Relaxed structures: MgZn4SeTe4

A uniaxial stress strained MgZn4SeTe4 along [001]. Positive strain is tensile. Indices refer to the conventional cell of the ordered crystal (Imm2). On the tetragonal axes of the simpler crystal in which Mg and Zn aren't told apart, [001] is of the type <001>. The atoms and the rest of the lattice relaxed, so that the only stress is the imposed one.

MgZn4SeTe4 (Imm2), relaxed in LDA (CP2K):
{"group": "Imm2", "cell": {"a": 4.252, "b": 4.255, "c": 30.087}, "sites": [["Mg", "2a", 0, 0, 0.2968], ["Se", "2b", 0, 0.5, 0.1469], ["Te", "2b", 0, 0.5, 0.3545], ["Te", "2b", 0, 0.5, 0.5546], ["Te", "2b", 0, 0.5, 0.7394], ["Te", "2b", 0, 0.5, 0.9546], ["Zn", "2a", 0, 0, 0.1044], ["Zn", "2a", 0, 0, 0.5047], ["Zn", "2a", 0, 0, 0.6895], ["Zn", "2a", 0, 0, 0.9046]]}

MgZn4SeTe4 (Imm2), -2.4% uniaxial strain along [001], relaxed in r2SCAN (our DFT code):
{"group": "Imm2", "cell": {"a": 4.347, "b": 4.349, "c": 29.77}, "sites": [["Mg", "2a", 0, 0, 0.2967], ["Se", "2b", 0, 0.5, 0.1472], ["Te", "2b", 0, 0.5, 0.3536], ["Te", "2b", 0, 0.5, 0.5548], ["Te", "2b", 0, 0.5, 0.74], ["Te", "2b", 0, 0.5, 0.9544], ["Zn", "2a", 0, 0, 0.1047], ["Zn", "2a", 0, 0, 0.5047], ["Zn", "2a", 0, 0, 0.6899], ["Zn", "2a", 0, 0, 0.904]]}

MgZn4SeTe4 (Imm2), -2.4% uniaxial strain along [001], relaxed in PBEsol (our DFT code):
{"group": "Imm2", "cell": {"a": 4.316, "b": 4.319, "c": 29.591}, "sites": [["Mg", "2a", 0, 0, 0.2968], ["Se", "2b", 0, 0.5, 0.147], ["Te", "2b", 0, 0.5, 0.3542], ["Te", "2b", 0, 0.5, 0.5547], ["Te", "2b", 0, 0.5, 0.7395], ["Te", "2b", 0, 0.5, 0.9546], ["Zn", "2a", 0, 0, 0.1046], ["Zn", "2a", 0, 0, 0.5047], ["Zn", "2a", 0, 0, 0.6896], ["Zn", "2a", 0, 0, 0.9044]]}

MgZn4SeTe4 (Imm2), -2.4% uniaxial strain along [001], relaxed in LDA (CP2K):
{"group": "Imm2", "cell": {"a": 4.292, "b": 4.293, "c": 29.36}, "sites": [["Mg", "2a", 0, 0, 0.2966], ["Se", "2b", 0, 0.5, 0.147], ["Te", "2b", 0, 0.5, 0.3543], ["Te", "2b", 0, 0.5, 0.5549], ["Te", "2b", 0, 0.5, 0.7391], ["Te", "2b", 0, 0.5, 0.9547], ["Zn", "2a", 0, 0, 0.1047], ["Zn", "2a", 0, 0, 0.5049], ["Zn", "2a", 0, 0, 0.6893], ["Zn", "2a", 0, 0, 0.9045]]}

MgZn4SeTe4 (Imm2), -1.2% uniaxial strain along [001], relaxed in r2SCAN (our DFT code):
{"group": "Imm2", "cell": {"a": 4.327, "b": 4.329, "c": 30.136}, "sites": [["Mg", "2a", 0, 0, 0.2968], ["Se", "2b", 0, 0.5, 0.1473], ["Te", "2b", 0, 0.5, 0.3536], ["Te", "2b", 0, 0.5, 0.5547], ["Te", "2b", 0, 0.5, 0.7401], ["Te", "2b", 0, 0.5, 0.9543], ["Zn", "2a", 0, 0, 0.1046], ["Zn", "2a", 0, 0, 0.5046], ["Zn", "2a", 0, 0, 0.69], ["Zn", "2a", 0, 0, 0.904]]}

MgZn4SeTe4 (Imm2), -1.2% uniaxial strain along [001], relaxed in PBEsol (our DFT code):
{"group": "Imm2", "cell": {"a": 4.296, "b": 4.299, "c": 29.955}, "sites": [["Mg", "2b", 0, 0.5, 0.2968], ["Se", "2a", 0, 0, 0.147], ["Te", "2a", 0, 0, 0.3542], ["Te", "2a", 0, 0, 0.5546], ["Te", "2a", 0, 0, 0.7396], ["Te", "2a", 0, 0, 0.9545], ["Zn", "2b", 0, 0.5, 0.1045], ["Zn", "2b", 0, 0.5, 0.5046], ["Zn", "2b", 0, 0.5, 0.6897], ["Zn", "2b", 0, 0.5, 0.9044]]}

MgZn4SeTe4 (Imm2), -1.2% uniaxial strain along [001], relaxed in LDA (CP2K):
{"group": "Imm2", "cell": {"a": 4.272, "b": 4.274, "c": 29.721}, "sites": [["Mg", "2a", 0, 0, 0.2967], ["Se", "2b", 0, 0.5, 0.147], ["Te", "2b", 0, 0.5, 0.3544], ["Te", "2b", 0, 0.5, 0.5547], ["Te", "2b", 0, 0.5, 0.7392], ["Te", "2b", 0, 0.5, 0.9546], ["Zn", "2a", 0, 0, 0.1046], ["Zn", "2a", 0, 0, 0.5048], ["Zn", "2a", 0, 0, 0.6894], ["Zn", "2a", 0, 0, 0.9046]]}

MgZn4SeTe4 (Imm2), +1.2% uniaxial strain along [001], relaxed in r2SCAN (our DFT code):
{"group": "Imm2", "cell": {"a": 4.289, "b": 4.292, "c": 30.868}, "sites": [["Mg", "2b", 0, 0.5, 0.2969], ["Se", "2a", 0, 0, 0.1473], ["Te", "2a", 0, 0, 0.3537], ["Te", "2a", 0, 0, 0.5545], ["Te", "2a", 0, 0, 0.7403], ["Te", "2a", 0, 0, 0.9542], ["Zn", "2b", 0, 0.5, 0.1044], ["Zn", "2b", 0, 0.5, 0.5044], ["Zn", "2b", 0, 0.5, 0.6903], ["Zn", "2b", 0, 0.5, 0.904]]}

MgZn4SeTe4 (Imm2), +1.2% uniaxial strain along [001], relaxed in PBEsol (our DFT code):
{"group": "Imm2", "cell": {"a": 4.258, "b": 4.261, "c": 30.683}, "sites": [["Mg", "2b", 0, 0.5, 0.297], ["Se", "2a", 0, 0, 0.147], ["Te", "2a", 0, 0, 0.3543], ["Te", "2a", 0, 0, 0.5544], ["Te", "2a", 0, 0, 0.7398], ["Te", "2a", 0, 0, 0.9544], ["Zn", "2b", 0, 0.5, 0.1043], ["Zn", "2b", 0, 0.5, 0.5045], ["Zn", "2b", 0, 0.5, 0.6899], ["Zn", "2b", 0, 0.5, 0.9044]]}

MgZn4SeTe4 (Imm2), +1.2% uniaxial strain along [001], relaxed in LDA (CP2K):
{"group": "Imm2", "cell": {"a": 4.234, "b": 4.237, "c": 30.443}, "sites": [["Mg", "2b", 0, 0.5, 0.297], ["Se", "2a", 0, 0, 0.1469], ["Te", "2a", 0, 0, 0.3545], ["Te", "2a", 0, 0, 0.5545], ["Te", "2a", 0, 0, 0.7395], ["Te", "2a", 0, 0, 0.9545], ["Zn", "2b", 0, 0.5, 0.1043], ["Zn", "2b", 0, 0.5, 0.5046], ["Zn", "2b", 0, 0.5, 0.6896], ["Zn", "2b", 0, 0.5, 0.9046]]}

MgZn4SeTe4 (Imm2), +2.4% uniaxial strain along [001], relaxed in r2SCAN (our DFT code):
{"group": "Imm2", "cell": {"a": 4.272, "b": 4.274, "c": 31.235}, "sites": [["Mg", "2a", 0, 0, 0.297], ["Se", "2b", 0, 0.5, 0.1473], ["Te", "2b", 0, 0.5, 0.3538], ["Te", "2b", 0, 0.5, 0.5544], ["Te", "2b", 0, 0.5, 0.7403], ["Te", "2b", 0, 0.5, 0.9542], ["Zn", "2a", 0, 0, 0.1043], ["Zn", "2a", 0, 0, 0.5044], ["Zn", "2a", 0, 0, 0.6904], ["Zn", "2a", 0, 0, 0.904]]}

MgZn4SeTe4 (Imm2), +2.4% uniaxial strain along [001], relaxed in PBEsol (our DFT code):
{"group": "Imm2", "cell": {"a": 4.24, "b": 4.243, "c": 31.046}, "sites": [["Mg", "2b", 0, 0.5, 0.2971], ["Se", "2a", 0, 0, 0.147], ["Te", "2a", 0, 0, 0.3544], ["Te", "2a", 0, 0, 0.5543], ["Te", "2a", 0, 0, 0.7399], ["Te", "2a", 0, 0, 0.9544], ["Zn", "2b", 0, 0.5, 0.1042], ["Zn", "2b", 0, 0.5, 0.5044], ["Zn", "2b", 0, 0.5, 0.69], ["Zn", "2b", 0, 0.5, 0.9044]]}

MgZn4SeTe4 (Imm2), +2.4% uniaxial strain along [001], relaxed in LDA (CP2K):
{"group": "Imm2", "cell": {"a": 4.216, "b": 4.219, "c": 30.803}, "sites": [["Mg", "2b", 0, 0.5, 0.2971], ["Se", "2a", 0, 0, 0.1469], ["Te", "2a", 0, 0, 0.3546], ["Te", "2a", 0, 0, 0.5543], ["Te", "2a", 0, 0, 0.7396], ["Te", "2a", 0, 0, 0.9545], ["Zn", "2b", 0, 0.5, 0.1042], ["Zn", "2b", 0, 0.5, 0.5045], ["Zn", "2b", 0, 0.5, 0.6897], ["Zn", "2b", 0, 0.5, 0.9046]]}

MgZn4SeTe4 (Imm2), +2.4% uniaxial strain along [001], other dimensions held, relaxed in r2SCAN (our DFT code):
{"group": "Imm2", "cell": {"a": 4.308, "b": 4.31, "c": 31.235}, "sites": [["Mg", "2a", 0, 0, 0.297], ["Se", "2b", 0, 0.5, 0.1473], ["Te", "2b", 0, 0.5, 0.3538], ["Te", "2b", 0, 0.5, 0.5544], ["Te", "2b", 0, 0.5, 0.7403], ["Te", "2b", 0, 0.5, 0.9542], ["Zn", "2a", 0, 0, 0.1043], ["Zn", "2a", 0, 0, 0.5044], ["Zn", "2a", 0, 0, 0.6904], ["Zn", "2a", 0, 0, 0.904]]}

MgZn4SeTe4 (Imm2), +2.4% uniaxial strain along [001], other dimensions held, relaxed in PBEsol (our DFT code):
{"group": "Imm2", "cell": {"a": 4.277, "b": 4.28, "c": 31.046}, "sites": [["Mg", "2a", 0, 0, 0.297], ["Se", "2b", 0, 0.5, 0.147], ["Te", "2b", 0, 0.5, 0.3544], ["Te", "2b", 0, 0.5, 0.5543], ["Te", "2b", 0, 0.5, 0.7398], ["Te", "2b", 0, 0.5, 0.9544], ["Zn", "2a", 0, 0, 0.1041], ["Zn", "2a", 0, 0, 0.5044], ["Zn", "2a", 0, 0, 0.69], ["Zn", "2a", 0, 0, 0.9044]]}

MgZn4SeTe4 (Imm2), +2.4% uniaxial strain along [001], other dimensions held, relaxed in LDA (CP2K):
{"group": "Imm2", "cell": {"a": 4.253, "b": 4.255, "c": 30.803}, "sites": [["Mg", "2a", 0, 0, 0.2971], ["Se", "2b", 0, 0.5, 0.1469], ["Te", "2b", 0, 0.5, 0.3547], ["Te", "2b", 0, 0.5, 0.5544], ["Te", "2b", 0, 0.5, 0.7395], ["Te", "2b", 0, 0.5, 0.9545], ["Zn", "2a", 0, 0, 0.1041], ["Zn", "2a", 0, 0, 0.5045], ["Zn", "2a", 0, 0, 0.6897], ["Zn", "2a", 0, 0, 0.9046]]}
